Relaxed structures: SnSi4C5

In SnSi4C5 at 4 GPa, every Sn atom was replaced by Ge or Nb. Each began in the structure of SnSi4C5, and the atoms and the lattice relaxed at 4 GPa within its symmetry.

SnSi4C5 (Imm2), at 4 GPa, relaxed in PBEsol (VASP):
{"group": "Imm2", "cell": {"a": 3.146, "b": 15.81, "c": 4.458}, "sites": [["C", "2b", 0, 0.5, 0.9386], ["C", "4d", 0, 0.1122, 0.017], ["C", "4d", 0, 0.3002, 0.0103], ["Si", "4d", 0, 0.204, 0.754], ["Si", "4d", 0, 0.3948, 0.7496], ["Sn", "2a", 0, 0, 0.7497]]}

GeSi4C5 (Imm2), at 4 GPa, relaxed in PBEsol (VASP):
{"group": "Imm2", "cell": {"a": 3.093, "b": 15.467, "c": 4.371}, "sites": [["C", "2b", 0, 0.5, 0.0193], ["C", "4d", 0, 0.1039, 0.9941], ["C", "4d", 0, 0.3, 0.9965], ["Ge", "2a", 0, 0, 0.2518], ["Si", "4d", 0, 0.2012, 0.2487], ["Si", "4d", 0, 0.3983, 0.2502]]}

NbSi4C5 (Imm2), at 4 GPa, relaxed in PBEsol (VASP):
{"group": "Imm2", "cell": {"a": 3.087, "b": 15.908, "c": 4.406}, "sites": [["C", "2b", 0, 0.5, 0.9484], ["C", "4d", 0, 0.1123, 0.0107], ["C", "4d", 0, 0.3, 0.0046], ["Nb", "2a", 0, 0, 0.7763], ["Si", "4d", 0, 0.2041, 0.7497], ["Si", "4d", 0, 0.3956, 0.7477]]}
